Crystal record: Mn4WIn3 (P4/mmm)

This crystal was modelled from Ti4WIn3 (P4/mmm) by replacing Ti by Mn.

How was it computed?
GPAW relaxed the cell in PBEsol, with GPAW's PBE PAW data sets, plane waves to 550 eV, Gaussian smearing of 0.1 eV. That geometry also served for MS-B86bl (VASP) and r2SCAN (VASP). A copy was also relaxed with the machine-learned potential MACE-MPA-0.

Computing times, on virtual CPUs of a shared Intel Xeon server
Method | k-points | One run
PBEsol (GPAW) | 11×11×3 | 2.6 min on 8 CPUs
MS-B86bl (VASP) | 11×11×3 | not given
r2SCAN (VASP) | 11×11×3 | not given
MACE-MPA-0 | n/a | under 1 s on 1 CPU
PBEsol+DMFT (w2dynamics) | 12×12×2 | not given
One run is the wall time to compute the 8-atom cell from scratch, at fixed geometry with those k-points, plus any analysis of its bands, orbitals and charges, which differs between methods. DMFT's k-points and times are for primitive cells, which can have fewer atoms, and one run covers its bands and all the iterations of its loop.

The formation energy's elemental references include antiferromagnetic fcc Mn. MS-B86bl is a meta-GGA “made simple”, meant for molecules on metals. The density of states is a broadened average over interpolated bands, and can be 20% or more from the value at the Fermi level itself. The spins were started parallel, and another order may lie lower.

Where are the atoms?
The crystal is tetragonal (P4/mmm). Its primitive cell in POSCAR format:
Mn4WIn3
1.0
2.9985 0 0
0 2.9985 0
0 0 13.6153
Mn In W
4 3 1
Direct
0 0 0.1004
0 0 0.8996
0 0 0.3637
0 0 0.6363
0.5 0.5 0.5
0.5 0.5 0.2301
0.5 0.5 0.7699
0.5 0.5 0

What is known of its stability?
At 0 K, MACE-MPA-0 finds no imaginary vibration in a supercell of 32 atoms. In PBEsol it is unstable against its elements.

What does the calculation predict?
Formation energy (eV/atom): PBEsol gives 0.201, MACE-MPA-0 gives 0.150
Spin moment per atom (μB): PBEsol gives 0.88, MS-B86bl gives 1.34, r2SCAN gives 1.47
Volume per atom (Å³): PBEsol gives 15.30, MACE-MPA-0 gives 16.59
Bulk modulus (GPa): MACE-MPA-0 gives 88
Density of states at E_F (states/eV per atom): PBEsol gives 0.87, MS-B86bl gives 0.79, r2SCAN gives 0.65

It has no band gap in PBEsol, and the states at the Fermi level are mainly Mn d. Dynamical mean-field theory (PBEsol+DMFT in w2dynamics; U = 6 eV and J = 0.76 eV on Mn d) describes the paramagnet at 600 K. Such results depend on U and J. The paramagnet is a bad metal, in which d electrons of Mn scatter too strongly to form quasiparticles, so it has no mass enhancement. It has unscreened d moments of up to 3.2 μB.